Trigonal TiTaRe2Mo4 from first principles

This crystal was derived from TiTaW2Mo4 (R-3m; itself made from TiWMo2 by substitution) by replacing W by Re.

Method
r2SCAN: meta-GGA DFT (our DFT code), gave the structure
PBEsol: plane-wave DFT (our DFT code), relaxed for itself

Computing times, on virtual CPUs of a shared AMD EPYC server
Method | k-points | One run
r2SCAN (our DFT code) | 10×10×10 | 85 s on 1 CPU
PBEsol (our DFT code) | 10×10×10 | 56 s on 1 CPU
MS-PBEl (VASP) | 10×10×10 | not given
r2SCAN+rVV10 (VASP) | 10×10×10 | not given
HSE06 (our DFT code) | 8×8×8 | 40 s on 8 CPUs
One run is the wall time to compute the 8-atom cell from scratch, at fixed geometry with those k-points, plus any analysis of its bands, orbitals and charges, which differs between methods.

The resistivity is only the part that phonons cause in a perfect, ordered crystal, by the Boltzmann equation with harmonic phonons and no thermal expansion. In tests, half of 74 compounds measured 1.1 to 2 times r2SCAN's value, or 1.2 to 2.1 times PBEsol's, in part from their defects. A quarter measured more, carbides often several times as much, and a few about a third less than was computed. Spin-orbit coupling is left out, and can matter with Re or Ta: in tests with Ta, W, Re, Ir and Pt, leaving it out put the resistivity 4 to 36% low. The mean over directions is the inverse of the mean conductivity, and is near a polycrystal's value.

Structure
The crystal is trigonal (R-3m). Its primitive cell in extended XYZ format, in Å:
8
Lattice="-4.45 0 0 2.225 -3.8538 0 2.225 1.2846 7.2624" pbc="T T T"
Ti 2.225 -1.285 3.631
Mo 0 -2.569 4.53
Mo 0 0 2.733
Mo -2.225 -1.285 0.917
Mo 2.225 -1.285 6.346
Ta 0 0 0
Re 0 0 5.423
Re 0 -2.569 1.84

Properties
Method | Formation energy (eV/atom) | Volume per atom (Å³) | Resistivity from phonons at 300 K (mean over directions), in μΩ cm | Bulk modulus (GPa)
r2SCAN | −0.195 | 15.57 | 6.51 | n/a
PBEsol | −0.176 | 15.29 | 6.44 | 280

It has no band gap in r2SCAN. It has none in HSE06 either. The machine-learned potential PET-MAD-S 1.6 disagrees on the bulk modulus, giving 197 GPa.

Stability
At 0 K, r2SCAN finds no imaginary vibration in a supercell of 512 atoms.